Monoclinic TiV3Co3PdSi4 from first principles

This crystal was modelled from TiV3Co4Si4 (Pm; itself made from VCoSi by substitution) by replacing 25% of the Co by Pd in an ordered pattern.

VASP relaxed the cell in PBEsol, with PBE PAW potentials (Si, Ti_sv, V_sv, Co, Pd), a 500 eV cutoff, Gaussian smearing of 0.1 eV. A copy was also relaxed with the machine-learned potential SevenNet-l3i5.

Computing times, on virtual CPUs of a shared server
Method | k-points | One run
PBEsol (VASP) | 5×8×4 | 2.3 min on 4 CPUs
SevenNet-l3i5 | n/a | under 1 s on 1 CPU
One run is the wall time to compute the 12-atom cell from scratch, at fixed geometry with those k-points, plus any analysis of its bands, orbitals and charges, which differs between methods.

The density of states is a broadened average over interpolated bands, and can be 20% or more from the value at the Fermi level itself. The properties listed below are for a state with no moment on Co.

The crystal is monoclinic (Pm). Its primitive cell in POSCAR format:
TiV3Co3PdSi4
1.0
6.0028 0 -0.0422
0 -3.5667 0
0.0918 0 -6.9365
Si Ti V Pd Co
4 1 3 1 3
Direct
0.7722 0 0.6133
0.2577 0 0.869
0.2368 0.5 0.379
0.7288 0.5 0.1401
0.0311 0 0.1841
0.469 0.5 0.6674
0.9787 0.5 0.8144
0.5236 0 0.3336
0.645 0 0.9366
0.1457 0 0.5596
0.8614 0.5 0.4412
0.3499 0.5 0.0616

Formation energy (eV/atom): PBEsol gives −0.694, SevenNet-l3i5 gives −0.644
Volume per atom (Å³): PBEsol gives 12.37, SevenNet-l3i5 gives 12.87
Bulk modulus (GPa): SevenNet-l3i5 gives 187
Density of states within 0.4 eV of E_F (states/eV per atom): PBEsol gives 0.72

It has no band gap in PBEsol, and the states at the Fermi level are mainly V d and Co d.

At 0 K, SevenNet-l3i5 finds no imaginary vibration in a supercell of 48 atoms. Its PBEsol energy of mixing from TiV3Co4Si4 and TiV3Pd4Si4 in the Pm structure is +8 meV/atom.